Computed properties of Hg2CdSeTe2 (Imm2)

This crystal was derived from Hg2ZnSeTe2 (Imm2; itself made from HgTe by substitution) by replacing Zn by Cd.

PBEsol: plane-wave DFT (GPAW), gave the structure
PET-OMat-S: machine-learned potential, relaxed for itself
PBE: plane-wave DFT (VASP), relaxed for itself

Computing times, on virtual CPUs of a shared server
Method | k-points | One run
PBEsol (GPAW) | 6×6×6 | 2.9 min on 8 CPUs
PBE (VASP) | 6×6×6 | not given
r2SCAN (VASP) | 6×6×6 | not given
PET-OMat-S | n/a | under 1 s on 1 CPU
One run is the wall time to compute the 6-atom cell from scratch, at fixed geometry with those k-points, plus any analysis of its bands, orbitals and charges, which differs between methods.

Orthorhombic, Imm2 (No. 44), with a = 4.519 Å, b = 4.522 Å, c = 18.998 Å
Cd 2a (0, 0, 0.3409)
Se 2b (1/2, 0, 0.4150)
Te 2b (0, 1/2, 0.2547), 2b (1/2, 0, 0.0796)
Hg 2a (0, 0, 0.9927), 2a (0, 0, 0.6671)

Cd has 2 Se at 2.66 and 2 Te at 2.79 Å.

At 0 K, PET-OMat-S finds no imaginary vibration in a supercell of 24 atoms.

Formation energy (eV/atom): PBEsol gives −0.270, PET-OMat-S gives −0.281
Volume per atom (Å³): PBEsol gives 32.35, PET-OMat-S gives 34.57, PBE gives 34.52
Bulk modulus (GPa): PET-OMat-S gives 36

It has no band gap in PBEsol.